Relaxed structures: CuAlO2

In CuAlO2, every O atom was replaced by S or Se. Each began in the structure of CuAlO2, and the atoms and the lattice relaxed within its symmetry.

CuAlS2 (R-3m), relaxed in PBEsol (VASP):
{"group": "R-3m", "cell": {"a": 3.518, "c": 20.421}, "sites": [["Al", "3b", 0, 0, 0.5], ["Cu", "3a", 0, 0, 0], ["S", "6c", 0, 0, 0.1038]]}
